Relaxed structures: V2SbTeS

Films of V2SbTeS with (010) faces were cut to different thicknesses. Each has the bulk's composition, and bare surfaces. Indices refer to the conventional cell of the ordered crystal (P21/m). The in-plane lattice was held at the bulk's, and all atoms relaxed.

The (010) surface of V2SbTeS (P21/m), 8.3 Å film, relaxed in PBEsol:
25
Lattice="9.0298 0 0 -1.9004 6.3126 0 0 0 19.6201" pbc="T T F"
Te 8.525 1.04 6.086
S 4.991 3.334 6.273
Sb 3.246 0.118 6.51
V 3.1 4.408 6.87
V 5.824 5.205 7.198
V 1.151 0.796 8.118
V 3.963 2.299 8.145
Te -0.992 4.49 8.146
Sb 5.814 0.278 8.179
S 1.874 3.138 8.215
Sb 3.159 0.097 9.81
Te 8.441 1.685 9.81
S 5.173 3.296 9.81
V 3.107 4.305 9.81
V 6.062 5.445 9.81
Sb 5.814 0.278 11.441
S 1.874 3.138 11.405
V 1.151 0.796 11.502
V 3.963 2.299 11.475
Te -0.992 4.49 11.474
V 5.824 5.205 12.422
V 3.1 4.408 12.75
Sb 3.246 0.118 13.11
S 4.991 3.334 13.347
Te 8.525 1.04 13.534

The (010) surface of V2SbTeS (P21/m), 9.9 Å film, relaxed in PBEsol:
30
Lattice="9.0298 0 0 -1.9004 6.3126 0 0 0 21.2751" pbc="T T F"
Te 8.496 1.481 5.957
S 4.645 3.614 6.204
Sb 3.294 0.182 6.451
V 5.784 5.448 6.885
V 3.208 4.842 7.481
V 1.184 0.917 7.777
Sb 6.111 0.973 7.835
Te -1.094 4.577 7.957
V 3.943 2.441 8.119
S 1.803 3.176 8.197
V 5.708 5.463 9.19
Sb 3.24 0.108 9.64
S 5.124 3.345 9.837
Te -0.346 1.452 9.908
V 3.014 4.212 9.851
V 4.115 2.101 11.424
S 2.005 2.967 11.438
Te 7.476 4.86 11.367
Sb 3.89 6.204 11.636
V 1.421 0.85 12.086
S 5.326 3.137 13.078
V 3.186 3.871 13.156
Te 8.223 1.736 13.318
Sb 1.018 5.339 13.441
V 5.946 5.395 13.498
V 3.922 1.471 13.794
V 1.346 0.865 14.391
Sb 3.836 6.131 14.825
S 2.484 2.699 15.071
Te -1.366 4.832 15.318

The (010) surface of V2SbTeS (P21/m), 11.6 Å film, relaxed in PBEsol:
35
Lattice="9.0298 0 0 -1.9004 6.3126 0 0 0 22.9301" pbc="T T F"
Te 8.62 0.952 6.02
S 4.963 3.265 6.328
Sb 1.251 6.306 6.454
V 3.065 4.349 6.812
V 5.818 5.185 7.196
Sb 5.731 0.257 8.047
V 1.262 0.912 8.084
Te -0.955 4.495 8.089
V 3.937 2.273 8.197
S 1.86 3.188 8.266
V 6.019 5.444 9.558
Sb 3.17 0.083 9.812
Te 8.41 1.684 9.75
S 5.181 3.269 9.848
V 3.128 4.278 9.815
Sb 5.911 0.04 11.465
V 1.169 0.893 11.465
V 3.981 2.222 11.465
S 1.936 3.203 11.465
Te -1.24 4.678 11.465
Sb 3.17 0.083 13.118
S 5.181 3.269 13.083
V 3.128 4.278 13.116
Te 8.41 1.684 13.18
V 6.019 5.444 13.373
V 3.937 2.273 14.734
S 1.86 3.188 14.665
V 1.262 0.912 14.846
Te -0.955 4.495 14.841
Sb 5.731 0.257 14.884
V 5.818 5.185 15.735
V 3.065 4.349 16.118
Sb 1.251 6.306 16.477
S 4.963 3.265 16.602
Te 8.62 0.952 16.91
